Crystal record: Sr2TiMnS6 (Fm-3m)

This crystal was modelled from Sr2TiMnO6 (I4/m) by replacing O by S.

LDA: plane-wave DFT (GPAW), gave the structure

Computing times, on virtual CPUs of a shared server
Method | k-points | One run
LDA (GPAW) | 6×6×6 | 2.7 min on 6 CPUs
TPSS (VASP) | 6×6×6 | not given
One run is the wall time to compute the 10-atom cell from scratch, at fixed geometry with those k-points, plus any analysis of its bands, orbitals and charges, which differs between methods.

A machine-learned potential finds that this structure, once disturbed, distorts and gains at least 82 meV per atom. The density of states is a broadened average over interpolated bands, and can be 20% or more from the value at the Fermi level itself. The formation energy's elemental references include antiferromagnetic fcc Mn and the S8 molecule. The spins were started parallel, and another order may lie lower.

{"space_group": "Fm-3m (No. 225)", "abc_angstrom": [9.179, 9.179, 9.179], "angles": [90, 90, 90], "sites": [["S", "24e", 0, 0, 0.2446], ["Ti", "4b", 0, 0, 0.5], ["Mn", "4a", 0, 0, 0], ["Sr", "8c", 0.25, 0.25, 0.25]]}

Property | LDA
Formation energy (eV/atom) | −1.397
Spin moment per atom (μB) | 0.28
Volume per atom (Å³) | 19.33
Density of states at E_F (states/eV per atom) | 0.33

It has no band gap in LDA, and the states at the Fermi level are mainly S p and Mn d.